Monoclinic Pd2SnS6 from first principles

Pd2SnS6 was derived from Pd2GeO6 (C2/m) by replacing O by S, then replacing Ge by Sn.

VASP relaxed the cell in r2SCAN+D3(BJ), with PBE PAW potentials (S, Pd, Sn_d), a 500 eV cutoff, Gaussian smearing of 0.1 eV. That geometry also served for the hybrid HSE06+D3(BJ) (VASP) and TM (VASP). A copy was also relaxed with rev-vdW-DF2 (VASP).

Computing times, on virtual CPUs of a shared Intel Xeon server
Method | k-points | One run
r2SCAN+D3(BJ) (VASP) | 9×5×9 | 3.6 min on 4 CPUs
rev-vdW-DF2 (VASP) | 9×5×9 | 3.4 min on 2 CPUs
r2SCAN (VASP) | 9×5×9 | 7.4 min on 2 CPUs
TM (VASP) | 9×5×9 | 7.6 min on 2 CPUs
HSE06+D3(BJ) (VASP) | 5×3×5 | 25 min on 16 CPUs
One run is the wall time to compute the 9-atom cell from scratch, at fixed geometry with those k-points, plus any analysis of its bands, orbitals and charges, which differs between methods. Semilocal runs correct the energies, forces and stresses of HSE06+D3(BJ) (VASP) for a coarse k-mesh, and a single run's time leaves them out.

The cell's proportions changed by 39% as it relaxed. The formation energy's elemental references include the S8 molecule. Optical values are for the mean permittivity over polarisations, from direct transitions, broadened by 0.1 eV or more, and lack excitons, local fields and phonons. They have a k-mesh of their own (12×8×12), which can leave them a few per cent off. The onset of absorption is not the band gap. In tests on known crystals, it was typically 23% too low in PBEsol and 8% too low in r2SCAN. In tests on known crystals, the index and extinction at 193 nm were typically 0.1 off, and at times 0.6. A method whose gap is too narrow can find absorption in a crystal that is really transparent at that wavelength. TM is Tao and Mo's meta-GGA, which comes from an expansion of the density matrix. TM typically makes a semiconductor's gap 1.0 eV too narrow. The HSE06+D3(BJ) k-mesh is coarse, which can put its gap about 0.05 eV off. The density of states is a broadened average over interpolated bands, and can be 20% or more from the value at the Fermi level itself.

Monoclinic, C2/m (No. 12), with a = 12.636 Å, b = 3.582 Å, c = 8.068 Å, β = 101.5°
S 4i (0.1978, 0, 0.149), 4i (0.1480, 0, 0.522), 4i (0.4797, 0, 0.216)
Sn 2a (0, 0, 0)
Pd 4i (0.3307, 0, 0.665)

Property | r2SCAN+D3(BJ) | HSE06+D3(BJ) | rev-vdW-DF2 | TM
Band gap (eV) | 0.48 | 0.85 | 0.00 | 0.41
Formation energy (eV/atom) | −0.407 | n/a | −0.395 | n/a
Volume per atom (Å³) | 19.88 | n/a | 19.41 | n/a
Onset of strong absorption (10 per μm), in eV | 1.24 | n/a | n/a | 1.16
Reflectance at 589 nm (%) | 50.2 | n/a | 56.6 | 51.2
Refractive index at 589 nm | 4.19 | n/a | 3.72 | 4.03
Extinction coefficient at 193 nm | 1.22 | n/a | 1.45 | 1.55
Density of states at E_F (states/eV per atom) | n/a | n/a | 0.10 | n/a

In r2SCAN+D3(BJ) the valence edge is mainly S p; the conduction edge is mainly Pd d and S p.